Monoclinic Tl3TeBr from first principles

Tl3TeBr was built from Tl3SCl (C2/m) by replacing S by Te, then replacing Cl by Br.

Method
We optimised the atoms and lattice with plane-wave r2SCAN+rVV10 in our DFT code, keeping the symmetry. We then ran the hybrid HSE06 (our DFT code) and r2SCAN+SOC (our DFT code) on the result. For comparison we relaxed it with rVV10 (our DFT code).

Computing times, on virtual CPUs of a shared AMD EPYC server
Method | k-points | One run
r2SCAN+rVV10 (our DFT code) | 6×6×2 | 37 s on 2 CPUs
rVV10 (our DFT code) | 6×6×2 | 50 s on 1 CPU
OFR2 (VASP) | 6×6×2 | not given
r2SCAN+SOC (our DFT code) | 6×6×2 | 50 s on 4 CPUs
PBEsol0 (our DFT code) | 3×3×1 | 58 s on 1 CPU
HSE06 (our DFT code) | 3×3×1 | 51 s on 1 CPU
One run is the wall time to compute the 10-atom cell from scratch, at fixed geometry with those k-points, plus any analysis of its bands, orbitals and charges, which differs between methods.

The formation energy's elemental references include the Br2 molecule.

Structure
Monoclinic, C2/m (No. 12), with a = 12.137 Å, b = 4.499 Å, c = 13.410 Å, β = 104.7°
Te 4i (0.7675, 0, 0.1578)
Br 4i (0.5994, 0, 0.3994)
Tl 4i (0.0911, 0, 0.2136), 4i (0.1262, 0, 0.5930), 4i (0.3973, 0, 0.0697)

Properties
Property | Method and value
Band gap (eV) | r2SCAN+rVV10 gives 0.64, HSE06 gives 0.87, rVV10 gives 0.33, r2SCAN+SOC gives 0.53
Formation energy (eV/atom) | r2SCAN+rVV10 gives −0.570, rVV10 gives −0.522
Volume per atom (Å³) | r2SCAN+rVV10 gives 35.42, rVV10 gives 36.94
Bulk modulus (GPa) | rVV10 gives 22
Harmonic-mean electron mass (m_e) | rVV10 gives 0.448, r2SCAN+SOC gives 0.385
Harmonic-mean hole mass (m_e) | r2SCAN+rVV10 gives 0.97, rVV10 gives 0.48, r2SCAN+SOC gives 0.85
Shear modulus (GPa) | rVV10 gives 5
Debye temperature from elasticity (K) | rVV10 gives 79

In r2SCAN+rVV10 the gap is indirect; the valence edge is mainly Te p. The hybrid PBEsol0 in our DFT code disagrees on the band gap, giving 1.30 eV.

Stability
At 0 K, r2SCAN+rVV10 finds no imaginary vibration at the zone centre.